Relaxed structures: Ag3Cu2NiSn2

Biaxial strain was applied to Ag3Cu2NiSn2 in the (001) plane. Positive strain is tensile. Indices refer to the conventional cell of the ordered crystal (Pm). The atoms and the rest of the lattice relaxed, so that the only stress is the imposed one.

Ag3Cu2NiSn2 (Pm), relaxed in PBEsol (VASP):
{"group": "Pm", "cell": {"a": 4.941, "b": 4.474, "c": 5.724, "beta": 90.39}, "sites": [["Ag", "1a", 0.6866, 0, 0.4988], ["Ag", "1b", 0.8461, 0.5, 0.2426], ["Ag", "1b", 0.8478, 0.5, 0.7607], ["Cu", "1a", 0.1635, 0, 0.2329], ["Cu", "1b", 0.3173, 0.5, 0.0056], ["Ni", "1a", 0.1821, 0, 0.7565], ["Sn", "1a", 0.6377, 0, 0.9933], ["Sn", "1b", 0.3188, 0.5, 0.5095]]}

Ag3Cu2NiSn2 (Pm), +1.5% biaxial strain in the (001) plane, relaxed in PBEsol (VASP):
{"group": "Pm", "cell": {"a": 5.016, "b": 4.54, "c": 5.632, "beta": 90.64}, "sites": [["Ag", "1a", 0.6892, 0, 0.5], ["Ag", "1b", 0.8462, 0.5, 0.2449], ["Ag", "1b", 0.8512, 0.5, 0.7605], ["Cu", "1a", 0.1584, 0, 0.2328], ["Cu", "1b", 0.3164, 0.5, 0.0078], ["Ni", "1a", 0.1847, 0, 0.7498], ["Sn", "1a", 0.6315, 0, 0.9944], ["Sn", "1b", 0.3222, 0.5, 0.5098]]}

Ag3Cu2NiSn2 (Pm), +3% biaxial strain in the (001) plane, relaxed in PBEsol (VASP):
{"group": "Pm", "cell": {"a": 5.091, "b": 4.607, "c": 5.558, "beta": 91.16}, "sites": [["Ag", "1a", 0.6946, 0, 0.5021], ["Ag", "1b", 0.8446, 0.5, 0.2477], ["Ag", "1b", 0.8557, 0.5, 0.7614], ["Cu", "1a", 0.1524, 0, 0.2299], ["Cu", "1b", 0.3148, 0.5, 0.0113], ["Ni", "1a", 0.1884, 0, 0.7412], ["Sn", "1a", 0.6241, 0, 0.9957], ["Sn", "1b", 0.3254, 0.5, 0.5106]]}

Ag3Cu2NiSn2 (Pm), +4.5% biaxial strain in the (001) plane, relaxed in PBEsol (VASP):
{"group": "Pm", "cell": {"a": 5.165, "b": 4.674, "c": 5.497, "beta": 91.75}, "sites": [["Ag", "1a", 0.7028, 0, 0.5063], ["Ag", "1b", 0.8418, 0.5, 0.251], ["Ag", "1b", 0.8607, 0.5, 0.763], ["Cu", "1a", 0.1435, 0, 0.2225], ["Cu", "1b", 0.3123, 0.5, 0.0149], ["Ni", "1a", 0.1943, 0, 0.7322], ["Sn", "1a", 0.616, 0, 0.9986], ["Sn", "1b", 0.3285, 0.5, 0.5116]]}

Ag3Cu2NiSn2 (Pm), +4.5% biaxial strain in the (001) plane, other dimensions held, relaxed in PBEsol (VASP):
{"group": "Pm", "cell": {"a": 5.165, "b": 4.674, "c": 5.723, "beta": 90.4}, "sites": [["Ag", "1a", 0.7106, 0, 0.5122], ["Ag", "1b", 0.8423, 0.5, 0.2516], ["Ag", "1b", 0.8589, 0.5, 0.7674], ["Cu", "1a", 0.1328, 0, 0.204], ["Cu", "1b", 0.3088, 0.5, 0.0127], ["Ni", "1a", 0.2031, 0, 0.7395], ["Sn", "1a", 0.6182, 0, 0.0027], ["Sn", "1b", 0.3253, 0.5, 0.51]]}
